CsKNiF6 (F-43m)

The starting structure is that of K2NiF6 (Fm-3m), with half of the K replaced by Cs in one ordered arrangement.

How was it computed?
Structure relaxed by PBEsol in the program GPAW. Also run on that structure: G0W0@PBEsol (VASP). Relaxed separately: the machine-learned potential PET-OMAD-S+D3(BJ).

Computing times, on virtual CPUs of a shared server
Method | k-points | One run
PBEsol (GPAW) | 6×6×6 | 4.6 min on 2 CPUs
SCAN (GPAW) | 6×6×6 | 6.3 min on 8 CPUs
HSEsol (VASP) | 3×3×3 | not given
G0W0@PBEsol (VASP) | 3×3×3 | not given
PET-OMAD-S+D3(BJ) | n/a | under 1 s on 1 CPU
One run is the wall time to compute the 9-atom cell from scratch, at fixed geometry with those k-points, plus any analysis of its bands, orbitals and charges, which differs between methods.

The G0W0@PBEsol gap is rough, as its k-mesh is coarse. The properties listed below are for a state with no moment on Ni.

Where are the atoms?
The crystal is cubic (F-43m). Its primitive cell in JSON:
{"lattice_angstrom": [[0.0, 4.2743, 4.2743], [4.2743, 0.0, 4.2743], [4.2743, 4.2743, 0.0]], "species": ["F", "F", "F", "F", "F", "F", "K", "Ni", "Cs"], "fractional": [[0.7904, 0.7904, 0.2096], [0.7904, 0.2096, 0.7904], [0.2096, 0.7904, 0.2096], [0.2096, 0.2096, 0.7904], [0.2096, 0.7904, 0.7904], [0.7904, 0.2096, 0.2096], [0.75, 0.75, 0.75], [0.0, 0.0, 0.0], [0.25, 0.25, 0.25]]}

What does the calculation predict?
Band gap (eV): PBEsol gives 1.70, G0W0@PBEsol gives 5.28
Formation energy (eV/atom): PBEsol gives −2.211
Volume per atom (Å³): PBEsol gives 17.35, PET-OMAD-S+D3(BJ) gives 16.59
Bulk modulus (GPa): PBEsol gives 20, PET-OMAD-S+D3(BJ) gives 21

In PBEsol the gap is indirect; the valence edge is mainly Ni d and F p; the conduction edge is mainly Ni d and F p. Local-orbital PBE in the program CP2K disagrees on the volume per atom, giving 19.04 Å³.

What is known of its stability?
At 0 K, PBEsol finds no imaginary vibration at the zone centre.